Crystal record: TiAu2Ga (Fm-3m)

This crystal was built from TiAu2In (Fm-3m) by replacing In by Ga.

Method
The geometry is from PBEsol (VASP, 450 eV cutoff) under symmetry constraints. Values from the machine-learned potential PET-OMAD-S and r2SCAN (VASP) follow a separate relaxation.

Computing times, on virtual CPUs of a shared Intel Xeon server
Method | k-points | One run
PBEsol (VASP) | 10×10×10 | 28 s on 1 CPU
r2SCAN (VASP) | 10×10×10 | 1.9 min on 1 CPU
PET-OMAD-S | n/a | under 1 s on 1 CPU
One run is the wall time to compute the 4-atom cell from scratch, at fixed geometry with those k-points, plus any analysis of its bands, orbitals and charges, which differs between methods.

A machine-learned potential finds that this structure, once disturbed, distorts and gains at least 7 meV per atom. The Fermi velocity is from interpolated bands, which at times puts it 10 to 20% too low. The density of states is a broadened average over interpolated bands, and can be 20% or more from the value at the Fermi level itself. A review of the runs doubts the density of states, as the average over energy may be far from the value at the Fermi level itself, and can even change the other way.

Structure
The crystal is cubic, Fm-3m (No. 225), with a = 6.383 Å. Its sites are Ti 4b (0, 0, 1/2); Ga 4a (0, 0, 0); Au 8c (1/4, 1/4, 1/4).

Properties
Property | PBEsol | PET-OMAD-S | r2SCAN
Formation energy (eV/atom) | −0.353 | −0.358 | −0.331
Volume per atom (Å³) | 16.26 | 16.23 | 16.58
Density of states at E_F (states/eV per atom) | 0.57 | n/a | 0.47
Highest phonon at Γ (cm⁻¹) | 163 | 166 | n/a
Mean Fermi velocity (10⁵ m/s) | 4.2 | n/a | 4.7

It has no band gap in PBEsol, and the states at the Fermi level are mainly Ti d.

Stability
At 0 K, PBEsol finds almost no stiffness against one strain.